Computed properties of Ni4Al5 (P-1)

This crystal was built from Ag4Al5 (P-1) by replacing Ag by Ni.

Structure relaxed by r2SCAN in a DFT program. Also run on that structure: the hybrid HSE12s+SOC. Relaxed separately: the hybrid HSE06 and PBEsol.

Computing times, on virtual CPUs of a shared AMD EPYC server
Method | k-points | One run
r2SCAN | 7×8×5 | 64 s on 1 CPU
PBEsol | 7×8×5 | 51 s on 1 CPU
r2SCAN (second run) | 7×8×5 | 75 s on 2 CPUs
HSE12s+SOC | 7×8×5 | 2.8 min on 16 CPUs
HSE06 | 7×8×5 | 66 s on 4 CPUs
One run is the wall time to compute the 9-atom cell from scratch, at fixed geometry with those k-points, plus any analysis of its bands, orbitals and charges, which differs between methods.

An atom moved by 1.4 Å as the cell relaxed, so its bonds may not be those that it was built with. The cell's proportions changed by 35% as it relaxed. The properties listed below are for a state with no moment on Ni. HSE06 tends to make a metal's bands too wide and its moments too large, so a GGA is often nearer to measurement. HSE12s+SOC tends to make a metal's bands too wide and its moments too large, so a GGA is often nearer to measurement. HSE12s is a refit of the screened hybrid HSE06, with more exact exchange of half the range. The density of states is a broadened average over interpolated bands, and can be 20% or more from the value at the Fermi level itself.

The crystal is triclinic (P-1). Its primitive cell in POSCAR format:
Ni4Al5
1.0
4.5776 -0.5794 0.3767
1.7622 3.7241 -0.1569
0.2631 2.0489 6.0012
Al Ni
5 4
Direct
0 0 0
0.204 0.1626 0.5535
0.796 0.8374 0.4465
0.4045 0.2625 0.1264
0.5955 0.7375 0.8736
0.8744 0.4138 0.222
0.1256 0.5862 0.778
0.3268 0.7175 0.3323
0.6732 0.2825 0.6677

At 0 K, PBEsol finds no imaginary vibration at the zone centre.

Formation energy (eV/atom): r2SCAN gives −0.534, HSE06 gives −0.581, PBEsol gives −0.530
Volume per atom (Å³): r2SCAN gives 12.32, HSE06 gives 12.40, PBEsol gives 12.34
Density of states at E_F (states/eV per atom): r2SCAN gives 0.31, HSE06 gives 0.22, PBEsol gives 0.32, HSE12s+SOC gives 0.24
Highest phonon at Γ (cm⁻¹): PBEsol gives 436

It has no band gap in r2SCAN, and the states at the Fermi level are mainly Ni d and Al p. It has none in HSE12s+SOC or HSE06 either.